Relaxed structures: Sc3Fe2Co7

In Sc3Fe2Co7, one Fe atom in 6 was replaced by Cu or Os. All runs used one cell of 36 atoms, in which the atoms and the lattice relaxed.

Sc3Fe2Co7 (R-3m), spin-polarized, relaxed in PBEsol:
{"group": "R-3m", "cell": {"a": 4.789, "c": 23.208}, "sites": [["Co", "3a", 0, 0, 0], ["Co", "18h", 0.005, 0.5025, 0.4163], ["Fe", "6c", 0, 0, 0.1653], ["Sc", "3b", 0, 0, 0.5], ["Sc", "6c", 0, 0, 0.3593]]}

Cu substituting for Fe in Sc3Fe2Co7 (R-3m), 1 in 6, spin-polarized, relaxed in PBEsol:
36
Lattice="2.3911 1.3805 7.7652 -7.1754 -4.1427 0.0009 7.1747 -4.1415 -0.0004" pbc="T T T"
Fe -0.003 -5.524 0.033
Cu -2.39 -1.38 0.018
Fe 2.389 -1.382 0.033
Sc -0.023 -0.013 0.001
Co -0.005 -4.12 1.946
Co 3.604 -2.085 1.946
Co -1.21 -6.227 1.952
Co 1.215 -6.219 1.953
Co -4.779 -4.123 1.953
Co 4.783 -4.122 1.965
Co -3.604 -2.081 1.96
Co -1.179 -2.081 1.965
Co 1.177 -2.076 1.952
Sc -2.391 -4.139 3.274
Sc 2.394 -4.143 3.274
Sc -0.003 -0.002 3.274
Co 0 -5.52 3.882
Co -2.398 -1.384 3.904
Co 2.395 -1.381 3.881
Sc -4.787 -2.764 4.495
Sc 0 -2.76 4.493
Sc 4.784 -2.761 4.493
Co -1.218 -4.823 5.812
Co 1.214 -4.82 5.812
Co 3.565 -4.82 5.815
Co -2.392 -2.787 5.816
Co 2.389 -2.785 5.812
Co 7.176 -2.777 5.805
Co -1.18 -0.681 5.807
Co 1.182 -0.681 5.806
Co 3.607 -0.68 5.812
Fe -0.003 -5.497 7.731
Fe -2.415 -1.395 7.733
Fe 2.412 -1.395 7.731
Sc 4.803 -2.773 7.764
Sc -0.001 -2.738 7.764

Os substituting for Fe in Sc3Fe2Co7 (R-3m), 1 in 6, spin-polarized, relaxed in PBEsol:
36
Lattice="2.391 1.3804 7.7368 -7.1719 -4.1407 -0.0004 7.1717 -4.1404 0.0002" pbc="T T T"
Fe -0.003 -5.521 0.023
Sc -2.392 -4.195 0.003
Sc -7.124 -4.113 0.007
Sc 2.343 -4.115 0.003
Os -2.384 -1.376 0.006
Fe 2.389 -1.382 0.024
Co -1.211 -6.218 1.933
Co 1.209 -6.219 1.934
Co -4.782 -4.124 1.934
Co 0 -4.119 1.923
Co 1.181 -2.08 1.933
Co 3.604 -2.08 1.923
Co 4.781 -4.11 1.98
Co -3.615 -2.087 1.968
Co -1.169 -2.085 1.98
Sc -2.39 -4.142 3.258
Sc 2.389 -4.139 3.259
Sc 0.002 0.001 3.262
Co 0 -5.496 3.848
Co 2.413 -1.392 3.849
Co -2.414 -1.393 3.884
Sc -4.787 -2.764 4.494
Sc 0.002 -2.757 4.495
Sc 4.785 -2.76 4.495
Co -1.207 -4.819 5.801
Co 1.208 -4.819 5.801
Co 3.565 -4.823 5.81
Co -2.395 -2.782 5.81
Co 2.395 -2.777 5.802
Co 7.172 -2.757 5.758
Co -1.192 -0.688 5.765
Co 1.198 -0.691 5.757
Co 3.602 -0.684 5.801
Fe -2.366 -1.366 7.711
Fe 2.362 -1.36 7.709
Fe 7.175 -1.414 7.709
